Relaxed structures from a DFT study of Cu on Ti's site in SrTiO3 (Pm-3m)

They can include metastable forms and reference structures, such as a clean host or a free molecule. Learned potentials proposed many of the starting structures, and made any amorphous part.

A periodic cell (CuO36Sr12Ti11, charge -2, atomic moments summing to 1 μB), relaxed in r2SCAN:
60
Lattice="3.9067 7.8133 3.9067 3.9067 3.9067 -7.8133 -3.9067 7.8133 -3.9067" pbc="T T T"
Ti 1.948 9.763 -9.765
O 1.834 11.574 -9.569
O 1.961 6.048 -7.806
O 1.999 9.516 -7.801
Sr 0.015 11.741 -7.829
O 1.939 13.859 -7.734
O 2.055 11.713 -6.037
Ti 2.011 5.864 -5.857
O 3.899 5.969 -5.864
Ti 1.961 9.755 -5.867
O 0.022 9.883 -5.916
Ti 1.951 13.671 -5.891
O 3.908 13.785 -5.852
O 3.898 17.405 -5.85
O 3.904 9.691 -5.836
Ti -1.94 9.76 -5.83
O -0.008 13.558 -5.813
O 1.85 7.814 -5.651
O 5.76 11.761 -5.672
O 1.824 15.632 -5.666
O -1.92 9.578 -3.988
O 1.947 2.147 -3.925
O 1.978 5.677 -3.9
O -1.954 6.002 -3.922
Sr -3.869 7.831 -3.88
Sr -0.019 7.816 -3.881
Sr 3.942 7.804 -3.935
O 5.876 9.62 -3.894
O 1.94 9.95 -3.917
Sr -0.003 11.695 -3.896
Sr 3.911 11.72 -3.894
O 1.974 13.476 -3.892
Sr 3.917 15.608 -3.915
O 2.073 7.814 -2.164
O -1.82 11.862 -2.155
O 5.981 11.723 -2.116
O 2.094 15.625 -2.148
O 0.016 5.935 -1.98
O 0.024 9.654 -1.95
Cu -1.942 9.764 -1.953
Ti 1.912 9.755 -1.963
O 3.904 9.884 -1.97
Ti 1.972 13.673 -1.97
O 0.023 13.843 -1.961
Ti 1.955 5.863 -1.948
Ti 5.853 9.758 -1.936
O 3.923 13.552 -1.937
O 1.867 3.916 -1.779
O 1.845 11.721 -1.795
Sr 0.048 3.874 0.035
O 1.919 6.105 -0.014
Sr -0.036 7.834 -0.041
Sr 3.908 7.818 0.009
O 1.962 9.576 -0.012
Sr -0.027 11.695 -0.026
Sr 3.914 11.718 -0.014
O 2.07 11.677 1.762
O 3.92 9.65 1.942
Ti 1.968 5.857 1.953
Ti 1.959 9.765 1.951
